Relaxed structures: Cs2BaZrS4

Hydrostatic pressure was applied to Cs2BaZrS4. The atoms and the lattice relaxed at each pressure.

Cs2BaZrS4 (P-3m1), at 0.5 GPa, relaxed in PBE (GPAW):
{"group": "P-3m1", "cell": {"a": 4.096, "c": 16.959}, "sites": [["Ba", "1b", 0, 0, 0.5], ["Cs", "2d", "1/3", "2/3", 0.7508], ["S", "2d", "1/3", "2/3", 0.0766], ["S", "2d", "1/3", "2/3", 0.3822], ["Zr", "1a", 0, 0, 0]]}

Cs2BaZrS4 (P-3m1), at 1 GPa, relaxed in PBE (GPAW):
{"group": "P-3m1", "cell": {"a": 4.071, "c": 16.873}, "sites": [["Ba", "1b", 0, 0, 0.5], ["Cs", "2d", "1/3", "2/3", 0.7524], ["S", "2d", "1/3", "2/3", 0.0776], ["S", "2d", "1/3", "2/3", 0.3815], ["Zr", "1a", 0, 0, 0]]}

Cs2BaZrS4 (P-3m1), at 2 GPa, relaxed in PBE (GPAW):
{"group": "P-3m1", "cell": {"a": 4.026, "c": 16.752}, "sites": [["Ba", "1b", 0, 0, 0.5], ["Cs", "2d", "1/3", "2/3", 0.7544], ["S", "2d", "1/3", "2/3", 0.0792], ["S", "2d", "1/3", "2/3", 0.3805], ["Zr", "1a", 0, 0, 0]]}
